HfPd7 (Fm-3m)

This crystal was derived from HfRh7 (Fm-3m) by replacing Rh by Pd.

r2SCAN: meta-GGA DFT (VASP), gave the structure
HSE06: hybrid DFT (VASP), relaxed for itself
PBEsol: plane-wave DFT (VASP), relaxed for itself
MACE-MPA-0: machine-learned potential, relaxed for itself

Computing times, on virtual CPUs of a shared Intel Xeon server
Method | k-points | One run
r2SCAN (VASP) | 8×8×8 | not given
PBEsol (VASP) | 8×8×8 | not given
HSE06 (VASP) | 6×6×6 | not given
MACE-MPA-0 | n/a | under 1 s on 1 CPU
PBEsol+DMFT (w2dynamics) | 12×12×12 | 13 min on 8 CPUs
One run is the wall time to compute the 8-atom cell from scratch, at fixed geometry with those k-points, plus any analysis of its bands, orbitals and charges, which differs between methods. HSE06 (VASP) takes its exact exchange from every second k-point along each axis. DMFT's k-points and times are for primitive cells, which can have fewer atoms, and one run covers its bands and all the iterations of its loop.

HSE06 tends to make a metal's bands too wide and its moments too large, so a GGA is often nearer to measurement. The density of states is a broadened average over interpolated bands, and can be 20% or more from the value at the Fermi level itself.

data_HfPd7
_symmetry_space_group_name_H-M 'Fm-3m'
_symmetry_Int_Tables_number 225
_cell_length_a 7.898
_cell_length_b 7.898
_cell_length_c 7.898
_cell_angle_alpha 90
_cell_angle_beta 90
_cell_angle_gamma 90
loop_
_atom_site_label
_atom_site_fract_x
_atom_site_fract_y
_atom_site_fract_z
Pd1 0 0 0.5
Pd2 0 0.25 0.25
Hf1 0 0 0

Property | r2SCAN | HSE06 | PBEsol | MACE-MPA-0
Formation energy (eV/atom) | −0.456 | −0.564 | −0.456 | −0.455
Volume per atom (Å³) | 15.40 | 15.39 | 15.00 | 15.89
Bulk modulus (GPa) | 190 | n/a | 203 | 164
Density of states at E_F (states/eV per atom) | 0.81 | 0.34 | 0.90 | n/a
Shear modulus (GPa) | 64 | n/a | 71 | 61
Debye temperature from elasticity (K) | 306 | n/a | 319 | 299
Highest phonon at Γ (cm⁻¹) | n/a | n/a | 230 | 209

It has no band gap in r2SCAN, and the states at the Fermi level are mainly Pd d. It has none in HSE06 either. The tight-binding model GFN1-xTB disagrees on the shear modulus, giving 35 GPa. VdW-DF2 in the program VASP disagrees on the volume per atom, giving 17.25 Å³. Dynamical mean-field theory (PBEsol+DMFT in w2dynamics; U = 5.1 eV and J = 0.7 eV on Pd d) describes the paramagnet at 600 K. Such results depend on U and J. The paramagnet is a Fermi liquid. It has a mass enhancement of 1.0 and no large unscreened d moment.

At 0 K, PBEsol finds no imaginary vibration at the zone centre.